Relaxed structures: Sn2SiGeC4

In Sn2SiGeC4, one Sn atom in 8 was replaced by Ga or In. All runs used one cell of 32 atoms, in which the atoms and the lattice relaxed.

Ga substituting for Sn in Sn2SiGeC4 (P-4m2), 1 in 8, relaxed in PBEsol (GPAW):
32
Lattice="0 6.6454 0 -6.6397 0 0 3.3198 3.3227 9.5615" pbc="T T T"
Ge -6.628 0.019 0.024
Ge -3.332 0.019 0.024
Ge -6.628 3.303 0.024
Ge -3.332 3.303 0.024
C -3.378 1.661 1.147
C 0.058 1.661 1.147
C -3.324 4.984 1.103
C 0.005 4.984 1.103
Sn -1.66 1.661 2.439
Sn -1.66 4.984 2.444
Ga -4.98 1.661 2.452
Sn -4.98 4.984 2.451
C -4.98 3.271 3.754
C -1.66 3.318 3.795
C -1.66 6.65 3.795
C -4.98 6.697 3.754
Si -3.34 3.31 4.755
Si 0.02 3.31 4.755
Si -3.34 6.658 4.755
Si 0.02 6.658 4.755
C -3.329 4.984 5.748
C 0.009 4.984 5.748
C -3.325 8.307 5.771
C 0.005 8.307 5.771
Sn -1.66 4.984 7.096
Sn 1.66 4.984 7.116
Sn -1.66 8.307 7.117
Sn 1.66 8.307 7.136
C -1.66 3.327 8.453
C 1.66 3.332 8.474
C -1.66 6.641 8.453
C 1.66 6.636 8.474

In substituting for Sn in Sn2SiGeC4 (P-4m2), 1 in 8, spin-polarized, relaxed in PBEsol (GPAW):
32
Lattice="0 6.6742 0 -6.6617 0 0 3.3308 3.3371 9.6274" pbc="T T T"
C -3.308 1.669 1.071
C -0.023 1.669 1.071
C -3.33 5.006 1.113
C -0.001 5.006 1.113
In -4.996 1.669 2.471
Sn -1.665 1.669 2.468
Sn -4.996 5.006 2.464
Sn -1.665 5.006 2.46
C -1.665 3.34 3.82
C -1.665 6.671 3.82
C -4.996 3.362 3.859
C -4.996 6.649 3.859
Si -3.335 3.342 4.815
Si 0.004 3.342 4.815
Si -3.335 6.669 4.815
Si 0.004 6.669 4.815
C -3.318 5.006 5.824
C -0.013 5.006 5.824
C -3.325 8.343 5.803
C -0.006 8.343 5.803
Sn 1.665 8.343 7.147
Sn -1.665 5.006 7.186
Sn 1.665 5.006 7.166
Sn -1.665 8.343 7.165
C -1.665 3.33 8.519
C 1.665 3.325 8.496
C -1.665 6.681 8.519
C 1.665 6.687 8.496
Ge 0.006 3.336 9.624
Ge 3.325 3.336 9.624
Ge 0.006 6.676 9.624
Ge 3.325 6.676 9.624
